La11Mn4In5Ga4 (Cmmm)

The starting structure is that of La11Ni4In9 (Cmmm), with Ni replaced by Mn, and the In on one of its sites replaced by Ga.

VASP relaxed the atoms and the lattice in PBE, with PBE PAW potentials (Mn_pv, Ga_d, In_d, La), a 520 eV cutoff, Gaussian smearing of 0.1 eV and 2×2×7 k-points along the computed cell's own vectors. The spins are collinear and spin–orbit coupling is left out, so no moment has an orbital part. An atom's moment is the part within a sphere round it, so the atoms' moments needn't add up to the cell's. In a test, such moments on V to Ni lay typically 0.2 to 0.4 μB from measured ordered moments. In a test, a search of spin orders like the one below ended with antiparallel spins for three in four known antiferromagnets, and with parallel ones for seven in eight ferromagnets.

Computing times, on virtual CPUs of a shared Intel Xeon server
Method | k-points | Work | Runs | Total CPU time
PBE (VASP) | 2×2×7 | 1 cell of 24 atoms, relaxed | 6 | 13 h
A total includes any relaxation, mostly from another method's geometry, and further runs for band edges, spin states, other properties or references, whose cells and meshes can differ.

The PBE formation energy is against the pure elements, each relaxed by the same method, and has no fitted corrections. In a test on known compounds, such values lay typically 0.05 eV per atom from measured enthalpies, and over 0.18 in one case of ten. It doesn't show whether the crystal is stable against other compounds.

The crystal is orthorhombic, Cmmm (No. 65), with a = 14.677 Å, b = 21.910 Å, c = 4.006 Å. These and the sites are of the conventional cell, and the computed one has 24 atoms.

Element | Site | Position | Spin moment in PBE (μB)
Mn | 8q | 0.3507, 0.1018, 1/2 | 3.17
Ga | 8q | 0.1024, 0.2705, 1/2 | −0.02
In | 8q | 0.1497, 0.0737, 1/2 | −0.02
In | 2c | 0, 1/2, 1/2 | −0.04
La | 4g | 0.3066, 0, 0 | −0.13
La | 2a | 0, 0, 0 | −0.01
La | 8p | 0.2444, 0.1778, 0 | −0.09
La | 4i | 0, 0.1738, 0 | 0.01
La | 4i | 0, 0.3668, 0 | −0.12

Property | Method and value
Net spin moment of the 24-atom cell | PBE gives 11.28 μB
Formation energy | PBE gives −0.299 eV/atom
Volume | PBE gives 26.83 Å³ per atom

In PBE the state given has parallel spins, and no gap or one of under 0.1 eV. Its spins started with sizes of 4 μB on Mn. The crystal was first relaxed from a start with parallel spins, and two other patterns of signs were then tried at that geometry. The first state is the one given. The nearest other had antiparallel spins that cancel, and lay 24 meV per atom of Mn above it. An order that wasn't tried may lie lower. The relaxation kept the symmetry of the atoms and their starting spins. Any distortions of under 0.02 Å were then averaged out.